Relaxed structures: Ti6ZnBi

In Ti6ZnBi, one Bi atom in 6 was replaced by Ag, Sb or Pb. All runs used one cell of 48 atoms, in which the atoms and the lattice relaxed.

Ti6ZnBi (P-6m2), relaxed in r2SCAN:
{"group": "P-6m2", "cell": {"a": 5.824, "c": 4.744}, "sites": [["Bi", "1f", "2/3", "1/3", 0.5], ["Ti", "3j", 0.0052, 0.5026, 0], ["Ti", "3k", 0.1657, 0.3315, 0.5], ["Zn", "1a", 0, 0, 0]]}

Ti6ZnBi (P-6m2), relaxed in PBEsol:
{"group": "P-6m2", "cell": {"a": 5.767, "c": 4.704}, "sites": [["Bi", "1f", "2/3", "1/3", 0.5], ["Ti", "3j", 0.0067, 0.5033, 0], ["Ti", "3k", 0.1666, 0.3333, 0.5], ["Zn", "1a", 0, 0, 0]]}

Ti6ZnBi (P-6m2), relaxed in HSE06:
{"group": "P-6m2", "cell": {"a": 5.813, "c": 4.731}, "sites": [["Bi", "1d", "1/3", "2/3", 0.5], ["Ti", "3j", 0.5018, 0.0036, 0], ["Ti", "3k", 0.331, 0.1655, 0.5], ["Zn", "1a", 0, 0, 0]]}

Ti6ZnBi (P-6m2), relaxed in HISS:
{"group": "P-6m2", "cell": {"a": 5.788, "c": 4.728}, "sites": [["Bi", "1d", "1/3", "2/3", 0.5], ["Ti", "3j", 0.5011, 0.0022, 0], ["Ti", "3k", 0.3294, 0.1647, 0.5], ["Zn", "1a", 0, 0, 0]]}

Ag substituting for Bi in Ti6ZnBi (P-6m2), 1 in 6, relaxed in r2SCAN:
{"group": "P-62m", "cell": {"a": 10.06, "c": 9.462}, "sites": [["Ag", "1b", 0, 0, 0.5], ["Bi", "1a", 0, 0, 0], ["Bi", "2c", "1/3", "2/3", 0], ["Bi", "2d", "1/3", "2/3", 0.5], ["Ti", "3f", 0, 0.5017, 0], ["Ti", "3g", 0, 0.5006, 0.5], ["Ti", "6i", 0, 0.1649, 0.2525], ["Ti", "6j", 0.1663, 0.8334, 0], ["Ti", "6k", 0.1623, 0.8319, 0.5], ["Ti", "12l", 0.1637, 0.4964, 0.25], ["Zn", "6i", 0, 0.6676, 0.2507]]}

Ag substituting for Bi in Ti6ZnBi (P-6m2), 1 in 6, relaxed in PBEsol:
{"group": "P-62m", "cell": {"a": 9.958, "c": 9.387}, "sites": [["Ag", "1b", 0, 0, 0.5], ["Bi", "1a", 0, 0, 0], ["Bi", "2c", "1/3", "2/3", 0], ["Bi", "2d", "1/3", "2/3", 0.5], ["Ti", "3f", 0, 0.501, 0], ["Ti", "3g", 0, 0.4995, 0.5], ["Ti", "6i", 0, 0.1652, 0.2525], ["Ti", "6j", 0.1657, 0.3327, 0], ["Ti", "6k", 0.1627, 0.8326, 0.5], ["Ti", "12l", 0.1632, 0.4952, 0.2501], ["Zn", "6i", 0, 0.6672, 0.2504]]}

Ag substituting for Bi in Ti6ZnBi (P-6m2), 1 in 6, relaxed in HSE06:
{"group": "P-62m", "cell": {"a": 10.049, "c": 9.433}, "sites": [["Ag", "1b", 0, 0, 0.5], ["Bi", "1a", 0, 0, 0], ["Bi", "2c", "1/3", "2/3", 0], ["Bi", "2d", "1/3", "2/3", 0.5], ["Ti", "3f", 0, 0.5023, 0], ["Ti", "3g", 0, 0.502, 0.5], ["Ti", "6i", 0, 0.1645, 0.2521], ["Ti", "6j", 0.1658, 0.8328, 0], ["Ti", "6k", 0.1627, 0.8312, 0.5], ["Ti", "12l", 0.1643, 0.4983, 0.25], ["Zn", "6i", 0, 0.6684, 0.251]]}

Ag substituting for Bi in Ti6ZnBi (P-6m2), 1 in 6, relaxed in HISS:
{"group": "P-62m", "cell": {"a": 10.014, "c": 9.427}, "sites": [["Ag", "1b", 0, 0, 0.5], ["Bi", "1a", 0, 0, 0], ["Bi", "2c", "1/3", "2/3", 0], ["Bi", "2d", "1/3", "2/3", 0.5], ["Ti", "3f", 0, 0.5042, 0], ["Ti", "3g", 0, 0.5023, 0.5], ["Ti", "6i", 0, 0.1641, 0.2524], ["Ti", "6j", 0.1653, 0.8321, 0], ["Ti", "6k", 0.1616, 0.8299, 0.5], ["Ti", "12l", 0.1647, 0.4997, 0.2499], ["Zn", "6i", 0, 0.6684, 0.2511]]}

Sb substituting for Bi in Ti6ZnBi (P-6m2), 1 in 6, relaxed in r2SCAN:
{"group": "P-62m", "cell": {"a": 10.071, "c": 9.476}, "sites": [["Bi", "1a", 0, 0, 0], ["Bi", "2c", "1/3", "2/3", 0], ["Bi", "2d", "1/3", "2/3", 0.5], ["Sb", "1b", 0, 0, 0.5], ["Ti", "3f", 0, 0.5013, 0], ["Ti", "3g", 0, 0.5016, 0.5], ["Ti", "6i", 0, 0.167, 0.2525], ["Ti", "6j", 0.1661, 0.8327, 0], ["Ti", "6k", 0.1642, 0.8346, 0.5], ["Ti", "12l", 0.1638, 0.4966, 0.2502], ["Zn", "6i", 0, 0.6664, 0.25]]}

Sb substituting for Bi in Ti6ZnBi (P-6m2), 1 in 6, relaxed in PBEsol:
{"group": "P-62m", "cell": {"a": 9.971, "c": 9.396}, "sites": [["Bi", "1b", 0, 0, 0.5], ["Bi", "2c", "1/3", "2/3", 0], ["Bi", "2d", "1/3", "2/3", 0.5], ["Sb", "1a", 0, 0, 0], ["Ti", "3f", 0, 0.4995, 0], ["Ti", "3g", 0, 0.4996, 0.5], ["Ti", "6i", 0, 0.8325, 0.2473], ["Ti", "6j", 0.1646, 0.3296, 0], ["Ti", "6k", 0.1666, 0.8332, 0.5], ["Ti", "12l", 0.1633, 0.6674, 0.2498], ["Zn", "6i", 0, 0.3337, 0.2501]]}

Sb substituting for Bi in Ti6ZnBi (P-6m2), 1 in 6, relaxed in HSE06:
{"group": "P-62m", "cell": {"a": 10.05, "c": 9.446}, "sites": [["Bi", "1a", 0, 0, 0], ["Bi", "2c", "1/3", "2/3", 0], ["Bi", "2d", "1/3", "2/3", 0.5], ["Sb", "1b", 0, 0, 0.5], ["Ti", "3f", 0, 0.5013, 0], ["Ti", "3g", 0, 0.5026, 0.5], ["Ti", "6i", 0, 0.1662, 0.2524], ["Ti", "6j", 0.1655, 0.8322, 0], ["Ti", "6k", 0.164, 0.8344, 0.5], ["Ti", "12l", 0.1647, 0.4976, 0.2503], ["Zn", "6i", 0, 0.6664, 0.2499]]}

Sb substituting for Bi in Ti6ZnBi (P-6m2), 1 in 6, relaxed in HISS:
{"group": "P-62m", "cell": {"a": 10.011, "c": 9.441}, "sites": [["Bi", "1b", 0, 0, 0.5], ["Bi", "2c", "1/3", "2/3", 0], ["Bi", "2d", "1/3", "2/3", 0.5], ["Sb", "1a", 0, 0, 0], ["Ti", "3f", 0, 0.4972, 0], ["Ti", "3g", 0, 0.4983, 0.5], ["Ti", "6i", 0, 0.834, 0.2474], ["Ti", "6j", 0.163, 0.3296, 0], ["Ti", "6k", 0.1643, 0.3332, 0.5], ["Ti", "12l", 0.1657, 0.6672, 0.2497], ["Zn", "6i", 0, 0.3337, 0.25]]}

Pb substituting for Bi in Ti6ZnBi (P-6m2), 1 in 6, relaxed in r2SCAN:
{"group": "P-62m", "cell": {"a": 10.088, "c": 9.484}, "sites": [["Bi", "1b", 0, 0, 0.5], ["Bi", "2c", "1/3", "2/3", 0], ["Bi", "2d", "1/3", "2/3", 0.5], ["Pb", "1a", 0, 0, 0], ["Ti", "3f", 0, 0.5, 0], ["Ti", "3g", 0, 0.4995, 0.5], ["Ti", "6i", 0, 0.8311, 0.2497], ["Ti", "6j", 0.1648, 0.3331, 0], ["Ti", "6k", 0.1657, 0.3335, 0.5], ["Ti", "12l", 0.1641, 0.6665, 0.25], ["Zn", "6i", 0, 0.3332, 0.2498]]}

Pb substituting for Bi in Ti6ZnBi (P-6m2), 1 in 6, relaxed in PBEsol:
{"group": "P-62m", "cell": {"a": 9.989, "c": 9.403}, "sites": [["Bi", "1b", 0, 0, 0.5], ["Bi", "2c", "1/3", "2/3", 0], ["Bi", "2d", "1/3", "2/3", 0.5], ["Pb", "1a", 0, 0, 0], ["Ti", "3f", 0, 0.5005, 0], ["Ti", "3g", 0, 0.5001, 0.5], ["Ti", "6i", 0, 0.8306, 0.2498], ["Ti", "6j", 0.1657, 0.3331, 0], ["Ti", "6k", 0.1667, 0.3334, 0.5], ["Ti", "12l", 0.1633, 0.6666, 0.25], ["Zn", "6i", 0, 0.3332, 0.2499]]}

Pb substituting for Bi in Ti6ZnBi (P-6m2), 1 in 6, relaxed in HSE06:
{"group": "P-62m", "cell": {"a": 10.069, "c": 9.453}, "sites": [["Bi", "1a", 0, 0, 0], ["Bi", "2c", "1/3", "2/3", 0], ["Bi", "2d", "1/3", "2/3", 0.5], ["Pb", "1b", 0, 0, 0.5], ["Ti", "3f", 0, 0.5005, 0], ["Ti", "3g", 0, 0.5001, 0.5], ["Ti", "6i", 0, 0.1681, 0.2502], ["Ti", "6j", 0.1652, 0.8316, 0], ["Ti", "6k", 0.1646, 0.8311, 0.5], ["Ti", "12l", 0.165, 0.4987, 0.25], ["Zn", "6i", 0, 0.6669, 0.2502]]}

Pb substituting for Bi in Ti6ZnBi (P-6m2), 1 in 6, relaxed in HISS:
{"group": "P-62m", "cell": {"a": 10.032, "c": 9.447}, "sites": [["Bi", "1a", 0, 0, 0], ["Bi", "2c", "1/3", "2/3", 0], ["Bi", "2d", "1/3", "2/3", 0.5], ["Pb", "1b", 0, 0, 0.5], ["Ti", "3f", 0, 0.5017, 0], ["Ti", "3g", 0, 0.5013, 0.5], ["Ti", "6i", 0, 0.1669, 0.2503], ["Ti", "6j", 0.1649, 0.8312, 0], ["Ti", "6k", 0.1641, 0.8306, 0.5], ["Ti", "12l", 0.1651, 0.4992, 0.25], ["Zn", "6i", 0, 0.6669, 0.2502]]}
